Relaxed structures: InHgB2C2

In InHgB2C2, every Hg atom was replaced by Cu or Au. Each began in the structure of InHgB2C2, and the atoms and the lattice relaxed within its symmetry.

InAuB2C2 (P-3m1), held on the lattice of InHgB2C2, relaxed in rVV10 (Quantum ESPRESSO):
{"group": "P-3m1", "cell": {"a": 2.832, "c": 11.483}, "sites": [["Au", "1b", 0, 0, 0.5], ["B", "2d", "1/3", "2/3", 0.2409], ["C", "2d", "1/3", "2/3", 0.7615], ["In", "1a", 0, 0, 0]]}
